Relaxed structures: BeBr2

One point defect at a time was put into BeBr2: Be vacancy; Br vacancy. The perfect cell has 30 atoms. Its lattice was held, and the atoms relaxed.

A neutral Be vacancy in BeBr2 (Ibam), 30-atom cell, relaxed in r2SCAN+D3(BJ) (VASP):
{"group": "C2", "cell": {"a": 17.434, "b": 10.401, "c": 12.331, "beta": 134.89}, "sites": [["Be", "2a", 0, 0.9069, 0], ["Be", "4c", 0.0986, 0.4036, 0.3974], ["Be", "4c", 0.1037, 0.4031, 0.9023], ["Be", "4c", 0.1982, 0.9099, 0.304], ["Be", "4c", 0.2245, 0.8596, 0.7926], ["Br", "4c", 0.0287, 0.0311, 0.6171], ["Br", "4c", 0.0347, 0.276, 0.2067], ["Br", "4c", 0.045, 0.5219, 0.7126], ["Br", "4c", 0.0532, 0.7946, 0.1937], ["Br", "4c", 0.1425, 0.0239, 0.1099], ["Br", "4c", 0.1547, 0.5076, 0.1011], ["Br", "4c", 0.156, 0.7581, 0.6051], ["Br", "4c", 0.1594, 0.2974, 0.5985], ["Br", "4c", 0.2421, 0.5135, 0.4946], ["Br", "4c", 0.2446, 0.7961, 0.9779]]}

A neutral Be vacancy in BeBr2 (Ibam), 30-atom cell, relaxed in rev-vdW-DF2 (VASP):
{"group": "C2", "cell": {"a": 17.282, "b": 10.33, "c": 12.239, "beta": 134.4}, "sites": [["Be", "2a", 0, 0.9071, 0], ["Be", "4c", 0.0961, 0.4021, 0.3946], ["Be", "4c", 0.1077, 0.4044, 0.9066], ["Be", "4c", 0.1991, 0.9091, 0.3056], ["Be", "4c", 0.2156, 0.8675, 0.7826], ["Br", "4c", 0.0303, 0.2729, 0.202], ["Br", "4c", 0.0312, 0.0236, 0.6209], ["Br", "4c", 0.0473, 0.523, 0.7135], ["Br", "4c", 0.0527, 0.7937, 0.195], ["Br", "4c", 0.1437, 0.025, 0.111], ["Br", "4c", 0.1561, 0.5114, 0.1042], ["Br", "4c", 0.1576, 0.756, 0.6034], ["Br", "4c", 0.1577, 0.2946, 0.5975], ["Br", "4c", 0.2381, 0.8003, 0.9723], ["Br", "4c", 0.2407, 0.5128, 0.491]]}

A neutral Br vacancy in BeBr2 (Ibam), 30-atom cell, spin-polarized, relaxed in r2SCAN+D3(BJ) (VASP):
29
Lattice="-8.2676 -5.2007 2.7632 8.2676 -5.2007 -2.7632 2.7559 -5.2007 8.2897" pbc="T T T"
Br 3.931 -6.414 0.096
Br 1.575 -4.013 0.094
Be -0.143 -10.534 1.143
Be -2.772 -5.2 1.317
Be 2.771 -5.193 1.507
Br 1.249 -11.521 2.507
Br -1.127 -9.155 2.524
Br 7.133 -6.388 2.563
Br -3.976 -6.354 2.746
Br -1.57 -4.001 2.71
Br 4.353 -9.165 2.789
Br 1.592 -6.352 2.944
Be 0.058 -10.356 3.941
Be -2.753 -5.17 4.134
Be 5.535 -10.383 4.175
Be 2.806 -5.157 4.337
Br 1.216 -9.197 5.398
Br -1.551 -6.372 5.519
Br 4.342 -11.59 5.566
Br 6.716 -9.192 5.586
Br -4.286 -9.194 5.658
Br 3.978 -6.351 5.768
Br 1.63 -3.956 5.756
Be 0.013 -10.411 6.778
Be 5.522 -10.4 6.979
Be 2.609 -5.339 7.133
Br 1.194 -11.586 8.212
Br -1.229 -9.261 8.178
Br 1.305 -6.639 8.286

A neutral Br vacancy in BeBr2 (Ibam), 30-atom cell, spin-polarized, relaxed in rev-vdW-DF2 (VASP):
29
Lattice="-8.1851 -5.1649 2.7695 8.1851 -5.1649 -2.7695 2.7284 -5.1649 8.3085" pbc="T T T"
Br 3.897 -6.399 0.084
Br 1.537 -3.973 0.084
Be -0.126 -10.444 1.155
Be -2.739 -5.162 1.33
Be 2.737 -5.164 1.496
Br 1.254 -11.456 2.53
Br -1.139 -9.082 2.549
Br 7.044 -6.361 2.586
Br -1.529 -3.957 2.723
Br 4.292 -9.083 2.796
Br -3.957 -6.317 2.758
Br 1.553 -6.328 2.937
Be 0.056 -10.287 3.968
Be -2.724 -5.13 4.147
Be 5.479 -10.313 4.181
Be 2.775 -5.125 4.33
Br 1.223 -9.121 5.424
Br -1.517 -6.343 5.531
Br 4.275 -11.528 5.569
Br 6.665 -9.117 5.597
Br -4.227 -9.122 5.651
Br 1.594 -3.916 5.75
Br 3.955 -6.322 5.764
Be 0.016 -10.342 6.807
Be 5.461 -10.334 6.986
Be 2.599 -5.284 7.139
Br 1.204 -11.523 8.243
Br -1.23 -9.18 8.208
Br 1.293 -6.589 8.305
